Relaxed structures: HfTa2NbC4

One point defect at a time was put into HfTa2NbC4: Hf vacancy; Ta vacancy; Nb-on-Ta antisite. The perfect cell has 32 atoms. Its lattice was held, and the atoms relaxed.

HfTa2NbC4 (C2/m), relaxed in PBEsol:
{"group": "C2/m", "cell": {"a": 10.512, "b": 3.167, "c": 5.485, "beta": 100.03}, "sites": [["C", "4i", 0.1275, 0, 0.3789], ["C", "4i", 0.1286, 0.5, 0.8731], ["Hf", "2a", 0, 0, 0], ["Nb", "2d", 0, 0.5, 0.5], ["Ta", "4i", 0.2494, 0.5, 0.2513]]}

A neutral Hf vacancy in HfTa2NbC4 (C2/m), 32-atom cell, relaxed in r2SCAN:
{"group": "P-1", "cell": {"a": 7.127, "b": 7.128, "c": 8.429, "alpha": 65.02, "beta": 75.33, "gamma": 72.5}, "sites": [["C", "2i", 0.0364, 0.2186, 0.3434], ["C", "2i", 0.0945, 0.6426, 0.0368], ["C", "2i", 0.1587, 0.1035, 0.7075], ["C", "2i", 0.2151, 0.5309, 0.4045], ["C", "2i", 0.2884, 0.9676, 0.0947], ["C", "2i", 0.3409, 0.3999, 0.7848], ["C", "2i", 0.4094, 0.8491, 0.4653], ["C", "2i", 0.4671, 0.278, 0.1553], ["Hf", "1h", 0.5, 0.5, 0.5], ["Hf", "2i", 0.2429, 0.7521, 0.7537], ["Nb", "2i", 0.1227, 0.8746, 0.3663], ["Nb", "2i", 0.3694, 0.6361, 0.1186], ["Ta", "2i", 0.0567, 0.4309, 0.6957], ["Ta", "2i", 0.1856, 0.298, 0.0599], ["Ta", "2i", 0.3149, 0.1906, 0.4257], ["Ta", "2i", 0.4194, 0.063, 0.8145]]}

A neutral Hf vacancy in HfTa2NbC4 (C2/m), 32-atom cell, relaxed in PBEsol:
{"group": "P-1", "cell": {"a": 7.084, "b": 7.085, "c": 8.379, "alpha": 65.02, "beta": 75.32, "gamma": 72.51}, "sites": [["C", "2i", 0.0359, 0.2183, 0.3438], ["C", "2i", 0.0942, 0.6444, 0.0368], ["C", "2i", 0.158, 0.1028, 0.7092], ["C", "2i", 0.2152, 0.5309, 0.4049], ["C", "2i", 0.2871, 0.9675, 0.0948], ["C", "2i", 0.3415, 0.4003, 0.7849], ["C", "2i", 0.4088, 0.8491, 0.4653], ["C", "2i", 0.4667, 0.2791, 0.1548], ["Hf", "1h", 0.5, 0.5, 0.5], ["Hf", "2i", 0.244, 0.7519, 0.7536], ["Nb", "2i", 0.1229, 0.8745, 0.3684], ["Nb", "2i", 0.3699, 0.6336, 0.12], ["Ta", "2i", 0.0583, 0.4322, 0.694], ["Ta", "2i", 0.1855, 0.2992, 0.0607], ["Ta", "2i", 0.3148, 0.1906, 0.4276], ["Ta", "2i", 0.422, 0.0623, 0.8147]]}

A neutral Ta vacancy in HfTa2NbC4 (C2/m), 32-atom cell, relaxed in r2SCAN:
31
Lattice="4.3316 -1.593 5.431 5.2888 4.7789 -0.0032 -0.9572 6.3718 5.4342" pbc="T T T"
C 3.812 3.175 0.701
Ta 2.391 1.595 1.368
C 0.981 3.186 2.043
C 6.286 4.777 2.045
Nb 4.717 6.419 2.639
Nb 4.778 3.256 2.751
C 3.332 1.601 3.371
C 3.332 4.797 3.375
Ta 1.968 6.388 4.016
Ta 1.912 3.18 4.118
Ta 7.213 4.819 4.1
C 5.806 6.379 4.632
C 5.812 3.201 4.742
C 0.53 4.752 4.752
Hf 4.284 1.608 5.438
Hf 4.395 4.843 5.45
Hf -0.921 6.326 5.404
Hf 4.399 7.934 5.509
C 2.886 3.255 6.098
C 8.173 4.707 6.078
C 2.861 6.38 6.132
Ta 6.71 3.251 6.775
Ta 1.478 4.707 6.818
C 5.275 4.729 7.53
C 5.273 8.025 7.552
Nb 3.767 3.098 8.116
Nb 3.921 6.337 8.147
C 2.388 4.761 8.805
C 7.689 6.368 8.861
Ta 6.281 7.921 9.455
C 4.859 6.369 10.177

A neutral Ta vacancy in HfTa2NbC4 (C2/m), 32-atom cell, relaxed in PBEsol:
31
Lattice="4.3045 -1.5834 5.3987 5.256 4.7503 -0.0034 -0.9515 6.3337 5.4021" pbc="T T T"
C 3.79 3.157 0.696
Ta 2.377 1.585 1.357
C 0.971 3.167 2.036
C 6.24 4.749 2.035
Nb 4.701 6.372 2.627
Nb 4.748 3.224 2.731
C 3.32 1.59 3.349
C 3.317 4.767 3.357
Ta 1.949 6.348 4.001
Ta 1.907 3.16 4.089
Ta 7.174 4.781 4.071
C 5.77 6.34 4.616
C 5.775 3.177 4.711
C 0.524 4.73 4.718
Hf 4.263 1.597 5.407
Hf 4.365 4.809 5.414
Hf -0.92 6.292 5.375
Hf 4.367 7.889 5.466
C 2.863 3.226 6.068
C 8.116 4.691 6.05
C 2.842 6.341 6.095
Ta 6.669 3.221 6.74
Ta 1.46 4.691 6.773
C 5.247 4.709 7.483
C 5.246 7.967 7.499
Nb 3.752 3.092 8.074
Nb 3.884 6.309 8.099
C 2.376 4.736 8.754
C 7.64 6.33 8.794
Ta 6.238 7.882 9.407
C 4.826 6.332 10.116

A neutral Nb-on-Ta antisite in HfTa2NbC4 (C2/m), 32-atom cell, relaxed in r2SCAN:
32
Lattice="4.3316 -1.593 5.431 5.2888 4.7789 -0.0032 -0.9572 6.3718 5.4342" pbc="T T T"
C 3.805 3.185 0.688
Ta 2.398 1.592 1.366
C 0.994 3.184 2.055
C 6.282 4.78 2.053
Nb 4.809 3.191 2.72
Nb 4.795 6.381 2.708
C 3.34 1.591 3.373
C 3.34 4.778 3.372
Ta 1.929 3.188 4.075
Ta 7.221 4.785 4.07
Ta 1.939 6.372 4.058
C 5.816 3.187 4.743
C 0.526 4.778 4.748
C 5.808 6.372 4.723
Hf 4.326 1.595 5.43
Hf 4.335 4.785 5.434
Hf -0.953 6.367 5.428
Hf 4.337 7.961 5.436
C 2.859 3.198 6.112
C 8.148 4.765 6.109
C 2.847 6.373 6.121
Ta 6.726 3.197 6.791
Ta 1.448 4.768 6.804
Nb 6.731 6.375 6.8
C 5.312 4.765 7.495
C 5.31 7.98 7.495
Nb 3.844 3.174 8.14
Nb 3.869 6.37 8.147
C 2.382 4.779 8.808
C 7.677 6.374 8.822
Ta 6.265 7.955 9.492
C 4.858 6.372 10.179

A neutral Nb-on-Ta antisite in HfTa2NbC4 (C2/m), 32-atom cell, relaxed in PBEsol:
32
Lattice="4.3045 -1.5834 5.3987 5.256 4.7503 -0.0034 -0.9515 6.3337 5.4021" pbc="T T T"
C 3.782 3.167 0.685
Ta 2.382 1.583 1.356
C 0.981 3.165 2.044
C 6.237 4.751 2.042
Nb 4.779 3.17 2.702
Nb 4.77 6.34 2.693
C 3.325 1.582 3.352
C 3.325 4.75 3.351
Ta 1.919 3.167 4.05
Ta 7.177 4.755 4.045
Ta 1.926 6.334 4.038
C 5.778 3.168 4.712
C 0.521 4.75 4.717
C 5.773 6.333 4.698
Hf 4.3 1.585 5.398
Hf 4.308 4.755 5.401
Hf -0.949 6.33 5.398
Hf 4.309 7.914 5.403
C 2.839 3.176 6.08
C 8.096 4.74 6.077
C 2.83 6.334 6.086
Ta 6.684 3.175 6.751
Ta 1.436 4.742 6.761
Nb 6.688 6.336 6.757
C 5.275 7.929 7.45
C 5.276 4.74 7.45
Nb 3.822 3.158 8.094
Nb 3.839 6.332 8.099
C 2.372 4.75 8.754
C 7.634 6.336 8.764
Ta 6.227 7.911 9.437
C 4.827 6.334 10.116
